Magnetic moments of TmCoAs (P63/mmc)

The starting structure is that of LaNiP (P63/mmc), with La replaced by Tm, Ni replaced by Co, and P replaced by As.

Method
VASP relaxed the atoms and the lattice in PBE, with PBE PAW potentials (Co, As, Tm_3), a 520 eV cutoff, Gaussian smearing of 0.1 eV and 8×8×2 k-points along the computed cell's own vectors. The spins are collinear and spin–orbit coupling is left out, so no moment has an orbital part. An atom's moment is the part within a sphere round it, so the atoms' moments needn't add up to the cell's. In a test, such moments on V to Ni lay typically 0.2 to 0.4 μB from measured ordered moments. In a test, a search of spin orders like the one below ended with antiparallel spins for three in four known antiferromagnets, and with parallel ones for seven in eight ferromagnets.

Computing times, on virtual CPUs of a shared server
Method | k-points | Work | Runs | Total CPU time
PBE (VASP) | 8×8×2 | 1 cell of 12 atoms, relaxed | 6 | 5 h
A total includes any relaxation, mostly from another method's geometry, and further runs for band edges, spin states, other properties or references, whose cells and meshes can differ.

The 4f electrons of Tm are frozen in the core, as in Tm³⁺, so no computed moment includes theirs. By Hund's rules the free ion has 7 μB, from spin and orbit together, and a crystal's field can lower that. The PBE formation energy is against the pure elements, each relaxed by the same method, and has no fitted corrections. In a test on known compounds, such values lay typically 0.05 eV per atom from measured enthalpies, and over 0.18 in one case of ten. It doesn't show whether the crystal is stable against other compounds.

Structure
The crystal is hexagonal, P63/mmc (No. 194), with a = 4.017 Å, c = 15.184 Å. These and the sites are of the conventional cell, and the computed one has 12 atoms.

Element | Site | Position | Spin moment in PBE, without the 4f electrons of Tm (μB)
Co | 4f | 1/3, 2/3, 0.1374 | 0.61
As | 4f | 2/3, 1/3, 0.1213 | 0.03
Tm | 2a | 0, 0, 0 | −0.05
Tm | 2b | 0, 0, 1/4 | −0.06

Results
Property | Method and value
Net spin moment of the 12-atom cell, without the 4f electrons of Tm | PBE gives 2.37 μB
Formation energy | PBE gives −0.843 eV/atom
Volume | PBE gives 17.69 Å³ per atom

In PBE the state given has parallel spins, and no gap or one of under 0.1 eV. Its spins started with sizes of 2.5 μB on Co. The crystal was first relaxed from a start with parallel spins, and two other patterns of signs were then tried at that geometry. The first state is the one given. The nearest other had antiparallel spins that cancel, and lay 8 meV per atom of Co above it. So small a difference leaves the true order open. The relaxation kept the symmetry of the atoms and their starting spins. Any distortions of under 0.02 Å were then averaged out.